Relaxed structures: InVC2

Films of InVC2 with (11-20) faces were cut to different thicknesses. Each has the bulk's composition, and bare surfaces. Indices refer to the conventional cell of the ordered crystal (R3m). The in-plane lattice was held at the bulk's, and all atoms relaxed.

The (11-20) surface of InVC2 (R3m), 5.1 Å film, relaxed in PBEsol (VASP):
12
Lattice="5.7788 0.0002 0 -2.005 5.544 0 0 0 16.4039" pbc="T T F"
C -0.72 4.932 6.386
V 2.915 0.034 6.63
In 4.59 2.854 6.577
C 2.639 1.88 6.677
In 0.119 0.026 8.202
C 0.128 2.174 8.202
V 1.863 2.769 8.202
C 1.744 4.736 8.202
C 2.639 1.88 9.727
V 2.915 0.034 9.774
In 4.59 2.854 9.827
C -0.72 4.932 10.018

The (11-20) surface of InVC2 (R3m), 6.8 Å film, relaxed in PBEsol (VASP):
16
Lattice="5.7788 0.0002 0 -2.005 5.544 0 0 0 18.1059" pbc="T T F"
C -0.697 4.935 6.304
V 2.954 0.046 6.523
In 4.602 2.877 6.698
C 2.656 1.862 6.849
In 0.037 0.022 8.028
C 1.64 4.728 8.1
C 0.15 2.167 8.249
V 1.867 2.767 8.334
V 0.864 5.539 9.772
C -0.853 4.939 9.857
C 2.642 1.956 10.006
In -0.966 2.794 10.078
C 1.654 4.634 11.257
In 5.604 0.105 11.408
V 1.952 2.818 11.582
C 0.305 2.163 11.802

The (11-20) surface of InVC2 (R3m), 8.5 Å film, relaxed in PBEsol (VASP):
20
Lattice="5.7788 0.0002 0 -2.005 5.544 0 0 0 19.8079" pbc="T T F"
C -0.687 4.96 6.348
V 2.961 0.045 6.611
In 4.621 2.882 6.603
C 2.682 1.882 6.759
In 0.043 0.006 8.098
C 0.161 2.154 8.143
V 1.868 2.772 8.248
C 1.645 4.754 8.247
C 2.601 1.965 9.904
In 4.751 2.73 9.904
C -0.868 4.921 9.904
V 0.834 5.53 9.904
V 1.868 2.772 11.56
C 1.645 4.754 11.561
In 0.043 0.006 11.71
C 0.161 2.154 11.665
C 2.682 1.882 13.049
V 2.961 0.045 13.197
In 4.621 2.882 13.205
C -0.687 4.96 13.459

The (11-20) surface of InVC2 (R3m), 10.2 Å film, relaxed in PBEsol (VASP):
24
Lattice="5.7788 0.0002 0 -2.005 5.544 0 0 0 21.5099" pbc="T T F"
C -0.657 4.95 6.308
V 2.992 0.044 6.594
In 4.628 2.885 6.626
C 2.695 1.862 6.849
In 0.055 0.025 8.033
C 0.164 2.17 8.179
C 1.665 4.74 8.211
V 1.874 2.772 8.32
C -0.868 4.92 9.835
V 2.828 0.007 9.851
In 4.738 2.741 9.943
C 2.585 1.991 10.03
C 1.583 4.763 11.48
In 3.736 5.513 11.567
C 0.135 2.148 11.675
V 1.825 2.779 11.659
V 2.877 0 13.19
C 2.668 1.968 13.299
C -0.838 4.942 13.331
In -0.947 2.797 13.476
C 1.693 4.634 14.661
In 5.631 0.113 14.884
V 1.99 2.816 14.916
C 0.346 2.178 15.201
